Relaxed structures: Cd2SnSe4

In Cd2SnSe4, one Cd atom in 10 was replaced by Al, Zn or Au. All runs used one cell of 35 atoms, in which the atoms and the lattice relaxed.

Cd2SnSe4 (I-42m), relaxed in r2SCAN+D3(BJ) (our DFT code):
{"group": "I-42m", "cell": {"a": 6.024, "c": 11.242}, "sites": [["Cd", "4d", 0, 0.5, 0.25], ["Se", "8i", 0.2393, 0.2393, 0.6104], ["Sn", "2a", 0, 0, 0]]}

Cd2SnSe4 (I-42m), relaxed in HSE06 (VASP):
{"group": "I-42m", "cell": {"a": 6.138, "c": 11.25}, "sites": [["Cd", "4d", 0, 0.5, 0.25], ["Se", "8i", 0.2465, 0.2465, 0.6123], ["Sn", "2a", 0, 0, 0]]}

Al substituting for Cd in Cd2SnSe4 (I-42m), 1 in 10, relaxed in r2SCAN (our DFT code):
{"group": "I-4", "cell": {"a": 13.384, "c": 11.504}, "sites": [["Al", "2b", 0, 0, 0.5], ["Cd", "2a", 0, 0, 0], ["Cd", "8g", 0.0961, 0.7002, 0.9968], ["Cd", "8g", 0.1033, 0.6968, 0.5001], ["Se", "8g", 0.0352, 0.8448, 0.1386], ["Se", "8g", 0.0484, 0.8617, 0.6227], ["Se", "8g", 0.05, 0.3539, 0.8534], ["Se", "8g", 0.052, 0.3453, 0.365], ["Se", "8g", 0.2371, 0.2448, 0.1387], ["Sn", "2c", 0, 0.5, 0.25], ["Sn", "8g", 0.1072, 0.1937, 0.7484]]}

Al substituting for Cd in Cd2SnSe4 (I-42m), 1 in 10, relaxed in PBEsol (our DFT code):
{"group": "I-4", "cell": {"a": 13.089, "c": 11.457}, "sites": [["Al", "2b", 0, 0, 0.5], ["Cd", "2a", 0, 0, 0], ["Cd", "8g", 0.0958, 0.7006, 0.9966], ["Cd", "8g", 0.1029, 0.6965, 0.4999], ["Se", "8g", 0.029, 0.8429, 0.1406], ["Se", "8g", 0.0485, 0.3593, 0.8515], ["Se", "8g", 0.0533, 0.8621, 0.626], ["Se", "8g", 0.0543, 0.3402, 0.3631], ["Se", "8g", 0.2307, 0.2427, 0.1406], ["Sn", "2c", 0, 0.5, 0.25], ["Sn", "8g", 0.1084, 0.1939, 0.7489]]}

Al substituting for Cd in Cd2SnSe4 (I-42m), 1 in 10, relaxed in r2SCAN+D3(BJ) (our DFT code):
{"group": "I-4", "cell": {"a": 13.213, "c": 11.458}, "sites": [["Al", "2b", 0, 0, 0.5], ["Cd", "2a", 0, 0, 0], ["Cd", "8g", 0.0961, 0.7005, 0.9967], ["Cd", "8g", 0.1035, 0.6967, 0.5003], ["Se", "8g", 0.0324, 0.844, 0.14], ["Se", "8g", 0.0492, 0.3563, 0.8521], ["Se", "8g", 0.051, 0.8622, 0.6241], ["Se", "8g", 0.0529, 0.3429, 0.364], ["Se", "8g", 0.2342, 0.2437, 0.1404], ["Sn", "2c", 0, 0.5, 0.25], ["Sn", "8g", 0.1073, 0.1937, 0.7484]]}

Al substituting for Cd in Cd2SnSe4 (I-42m), 1 in 10, relaxed in HSE06 (VASP):
{"group": "I-4", "cell": {"a": 13.416, "c": 11.476}, "sites": [["Al", "2b", 0, 0, 0.5], ["Cd", "2a", 0, 0, 0], ["Cd", "8g", 0.0963, 0.7001, 0.9968], ["Cd", "8g", 0.103, 0.697, 0.5003], ["Se", "8g", 0.0361, 0.8451, 0.1386], ["Se", "8g", 0.0469, 0.8617, 0.6229], ["Se", "8g", 0.0503, 0.3527, 0.8533], ["Se", "8g", 0.0517, 0.346, 0.3649], ["Se", "8g", 0.238, 0.2454, 0.1387], ["Sn", "2c", 0, 0.5, 0.25], ["Sn", "8g", 0.1074, 0.1935, 0.7483]]}

Zn substituting for Cd in Cd2SnSe4 (I-42m), 1 in 10, relaxed in r2SCAN (our DFT code):
{"group": "I-4", "cell": {"a": 13.543, "c": 11.276}, "sites": [["Cd", "2a", 0, 0, 0], ["Cd", "8g", 0.099, 0.7001, 0.9975], ["Cd", "8g", 0.1013, 0.7006, 0.5035], ["Se", "8g", 0.0418, 0.8467, 0.1383], ["Se", "8g", 0.0487, 0.8598, 0.628], ["Se", "8g", 0.0497, 0.3514, 0.8563], ["Se", "8g", 0.0508, 0.3461, 0.3647], ["Se", "8g", 0.2422, 0.2483, 0.1391], ["Sn", "2c", 0, 0.5, 0.25], ["Sn", "8g", 0.1023, 0.1953, 0.7467], ["Zn", "2b", 0, 0, 0.5]]}

Zn substituting for Cd in Cd2SnSe4 (I-42m), 1 in 10, relaxed in PBEsol (our DFT code):
{"group": "I-4", "cell": {"a": 13.271, "c": 11.236}, "sites": [["Cd", "2a", 0, 0, 0], ["Cd", "8g", 0.0989, 0.7003, 0.9975], ["Cd", "8g", 0.1012, 0.7003, 0.5028], ["Se", "8g", 0.037, 0.8452, 0.1403], ["Se", "8g", 0.0483, 0.3563, 0.8546], ["Se", "8g", 0.0527, 0.3414, 0.3625], ["Se", "8g", 0.0532, 0.861, 0.63], ["Se", "8g", 0.2374, 0.2466, 0.1411], ["Sn", "2c", 0, 0.5, 0.25], ["Sn", "8g", 0.1025, 0.1955, 0.7469], ["Zn", "2b", 0, 0, 0.5]]}

Zn substituting for Cd in Cd2SnSe4 (I-42m), 1 in 10, relaxed in r2SCAN+D3(BJ) (our DFT code):
{"group": "I-4", "cell": {"a": 13.372, "c": 11.239}, "sites": [["Cd", "2a", 0, 0, 0], ["Cd", "8g", 0.0991, 0.7002, 0.9975], ["Cd", "8g", 0.1016, 0.7004, 0.5034], ["Se", "8g", 0.0393, 0.846, 0.1398], ["Se", "8g", 0.0489, 0.3537, 0.8549], ["Se", "8g", 0.0511, 0.8605, 0.6293], ["Se", "8g", 0.0516, 0.3438, 0.3634], ["Se", "8g", 0.2396, 0.2473, 0.1409], ["Sn", "2c", 0, 0.5, 0.25], ["Sn", "8g", 0.1023, 0.1953, 0.7467], ["Zn", "2b", 0, 0, 0.5]]}

Zn substituting for Cd in Cd2SnSe4 (I-42m), 1 in 10, relaxed in HSE06 (VASP):
{"group": "I-4", "cell": {"a": 13.622, "c": 11.248}, "sites": [["Cd", "2a", 0, 0, 0], ["Cd", "8g", 0.0991, 0.7, 0.9976], ["Cd", "8g", 0.1009, 0.7007, 0.5034], ["Se", "8g", 0.0438, 0.8474, 0.1379], ["Se", "8g", 0.0473, 0.8588, 0.6283], ["Se", "8g", 0.0503, 0.3499, 0.8569], ["Se", "8g", 0.0503, 0.3478, 0.3648], ["Se", "8g", 0.2442, 0.2491, 0.1385], ["Sn", "2c", 0, 0.5, 0.25], ["Sn", "8g", 0.1022, 0.1956, 0.7469], ["Zn", "2b", 0, 0, 0.5]]}

Au substituting for Cd in Cd2SnSe4 (I-42m), 1 in 10, spin-polarized, relaxed in r2SCAN (our DFT code):
{"group": "I-4", "cell": {"a": 13.761, "c": 11.05}, "sites": [["Au", "2a", 0, 0, 0], ["Cd", "2b", 0, 0, 0.5], ["Cd", "8g", 0.101, 0.2966, 0.4965], ["Cd", "8g", 0.1029, 0.3061, 0.0029], ["Se", "8g", 0.0454, 0.6487, 0.6389], ["Se", "8g", 0.0464, 0.1488, 0.3572], ["Se", "8g", 0.0515, 0.6529, 0.1383], ["Se", "8g", 0.0518, 0.15, 0.8767], ["Se", "8g", 0.2447, 0.7534, 0.3588], ["Sn", "2c", 0, 0.5, 0.25], ["Sn", "8g", 0.0983, 0.7998, 0.7555]]}

Au substituting for Cd in Cd2SnSe4 (I-42m), 1 in 10, spin-polarized, relaxed in PBEsol (our DFT code):
{"group": "I-4", "cell": {"a": 13.433, "c": 11.076}, "sites": [["Au", "2b", 0, 0, 0.5], ["Cd", "2a", 0, 0, 0], ["Cd", "8g", 0.1009, 0.703, 0.0035], ["Cd", "8g", 0.1027, 0.6948, 0.4964], ["Se", "8g", 0.0419, 0.8495, 0.1444], ["Se", "8g", 0.044, 0.3575, 0.8604], ["Se", "8g", 0.0532, 0.3415, 0.3588], ["Se", "8g", 0.0572, 0.8523, 0.6266], ["Se", "8g", 0.2403, 0.2445, 0.1437], ["Sn", "2c", 0, 0.5, 0.25], ["Sn", "8g", 0.0975, 0.201, 0.7458]]}

Au substituting for Cd in Cd2SnSe4 (I-42m), 1 in 10, spin-polarized, relaxed in r2SCAN+D3(BJ) (our DFT code):
{"group": "I-4", "cell": {"a": 13.587, "c": 11.0}, "sites": [["Au", "2a", 0, 0, 0], ["Cd", "2b", 0, 0, 0.5], ["Cd", "8g", 0.1011, 0.2964, 0.4959], ["Cd", "8g", 0.1033, 0.3064, 0.0036], ["Se", "8g", 0.0441, 0.1493, 0.3551], ["Se", "8g", 0.0442, 0.646, 0.64], ["Se", "8g", 0.0523, 0.6556, 0.1402], ["Se", "8g", 0.0551, 0.1494, 0.8751], ["Se", "8g", 0.2425, 0.7547, 0.3566], ["Sn", "2c", 0, 0.5, 0.25], ["Sn", "8g", 0.0976, 0.7995, 0.7556]]}

Au substituting for Cd in Cd2SnSe4 (I-42m), 1 in 10, spin-polarized, relaxed in HSE06 (VASP):
{"group": "I-4", "cell": {"a": 13.831, "c": 11.034}, "sites": [["Au", "2a", 0, 0, 0], ["Cd", "2b", 0, 0, 0.5], ["Cd", "8g", 0.1008, 0.297, 0.4974], ["Cd", "8g", 0.1026, 0.3061, 0.0024], ["Se", "8g", 0.0463, 0.6507, 0.6395], ["Se", "8g", 0.0479, 0.1487, 0.3582], ["Se", "8g", 0.0494, 0.1504, 0.8776], ["Se", "8g", 0.051, 0.6511, 0.1376], ["Se", "8g", 0.2459, 0.7525, 0.3595], ["Sn", "2c", 0, 0.5, 0.25], ["Sn", "8g", 0.099, 0.8004, 0.7557]]}
